Ti2FeRuCo2Al2 (P-4m2)

Ti2FeRuCo2Al2 was modelled from Ti2FeIrCo2Al2 (P-4m2) by replacing Ir by Ru.

The geometry is from PBEsol (our DFT code, 420 eV cutoff) under symmetry constraints. Values from the machine-learned potential SevenNet-l3i5, r2SCAN (our DFT code) and MS-B86bl (VASP) follow a separate relaxation.

Computing times, on virtual CPUs of a shared AMD EPYC server
Method | k-points | One run
PBEsol (our DFT code) | 9×9×6 | 46 s on 1 CPU
r2SCAN (our DFT code) | 9×9×6 | 38 s on 1 CPU
MS-B86bl (VASP) | 9×9×6 | not given
HSE06 (our DFT code) | 7×7×5 | 42 s on 4 CPUs
HSE06 (VASP) | 8×8×6 | not given
SevenNet-l3i5 | n/a | under 1 s on 1 CPU
PBEsol+DMFT (w2dynamics) | 10×10×8 | not given
One run is the wall time to compute the 8-atom cell from scratch, at fixed geometry with those k-points, plus any analysis of its bands, orbitals and charges, which differs between methods. HSE06 (VASP) takes its exact exchange from every second k-point along each axis. DMFT's k-points and times are for primitive cells, which can have fewer atoms, and one run covers its bands and all the iterations of its loop.

The properties listed below are for a state with no moment on Co or Fe. MS-B86bl is a meta-GGA “made simple”, meant for molecules on metals. MS-B86bl typically makes a semiconductor's gap 0.8 eV too narrow. The density of states is a broadened average over interpolated bands, and can be 20% or more from the value at the Fermi level itself.

The crystal is tetragonal (P-4m2). Its primitive cell in POSCAR format:
Ti2FeRuCo2Al2
1.0
4.1142 0 0
0 4.1142 0
0 0 5.8233
Al Ti Fe Co Ru
2 2 1 2 1
Direct
0 0.5 0.7539
0.5 0 0.2461
0 0.5 0.2433
0.5 0 0.7567
0 0 0
0.5 0.5 0
0 0 0.5
0.5 0.5 0.5

At 0 K, PBEsol finds no imaginary vibration at the zone centre.

Property | PBEsol | SevenNet-l3i5 | r2SCAN | MS-B86bl
Band gap (eV) | 0.00 | n/a | 0.17 | 0.30
Formation energy (eV/atom) | −0.666 | −0.679 | −0.610 | −0.702
Volume per atom (Å³) | 12.32 | 12.88 | 12.47 | 12.57
Bulk modulus (GPa) | 212 | 210 | 211 | n/a
Density of states at E_F (states/eV per atom) | 0.12 | n/a | n/a | n/a
Shear modulus (GPa) | 129 | 65 | 142 | n/a
Debye temperature from elasticity (K) | 609 | 441 | 637 | n/a
Highest phonon at Γ (cm⁻¹) | 422 | 344 | 433 | n/a

It has no band gap in PBEsol, and the states at the Fermi level are mainly Co d and Fe d. Dynamical mean-field theory (PBEsol+DMFT in w2dynamics; U = 7.3 eV and J = 0.88 eV on Co d; U = 6.6 eV and J = 0.82 eV on Fe d; U = 4.7 eV and J = 0.62 eV on Ru d; U = 3.7 eV and J = 0.57 eV on Ti d) describes the paramagnet at 600 K. Such results depend on U and J. The paramagnet is a semimetal, or has a gap too narrow to survive at this temperature. It has no large unscreened d moment.